Ba3In2O4S2 (I4/mmm)

The starting structure is a calculated one from the Alexandria database (agm004489450).

We optimised the atoms and lattice with plane-wave HSE06, keeping the symmetry. For comparison we relaxed it with r2SCAN, the machine-learned potential SevenNet-0 and r2SCAN+D3(BJ)-ATM.

Computing times, on virtual CPUs of a shared AMD EPYC server
Method | k-points | One run
HSE06 | 5×5×5 | 44 s on 4 CPUs
r2SCAN | 5×5×5 | 37 s on 1 CPU
r2SCAN+D3(BJ)-ATM | 5×5×5 | 18 s on 1 CPU
HISS | 3×3×3 | 55 s on 1 CPU
SevenNet-0 | n/a | under 1 s on 1 CPU
One run is the wall time to compute the 11-atom cell from scratch, at fixed geometry with those k-points, plus any analysis of its bands, orbitals and charges, which differs between methods.

The formation energy's elemental references include the S8 molecule.

The crystal is tetragonal (I4/mmm). Its primitive cell in POSCAR format:
Ba3In2O4S2
1.0
0 -4.3054 0
-4.3054 0 0
-2.1527 -2.1527 -11.8899
O S In Ba
4 2 2 3
Direct
0.5751 0.0751 0.8499
0.4249 0.9249 0.1501
0.0751 0.5751 0.8499
0.9249 0.4249 0.1501
0.3047 0.3047 0.3905
0.6953 0.6953 0.6095
0.4088 0.4088 0.1825
0.5912 0.5912 0.8175
0 0 0
0.1665 0.1665 0.667
0.8335 0.8335 0.333

At 0 K, PBEsol in a DFT program finds no imaginary vibration at the zone centre.

Property | HSE06 | r2SCAN | SevenNet-0 | r2SCAN+D3(BJ)-ATM
Band gap (eV) | 1.40 | 0.72 | n/a | 0.72
Formation energy (eV/atom) | −1.997 | −2.188 | −1.949 | −2.240
Volume per atom (Å³) | 20.04 | 20.13 | 20.73 | 19.91
Bulk modulus (GPa) | n/a | n/a | 70 | n/a
Harmonic-mean electron mass (m_e) | n/a | 0.237 | n/a | 0.238
Harmonic-mean hole mass (m_e) | n/a | 0.61 | n/a | 0.61

In HSE06 the gap is direct. The hybrid HISS in a DFT program disagrees on the band gap, giving 1.91 eV. PBEsol in a DFT program disagrees on the band gap, giving 0.30 eV.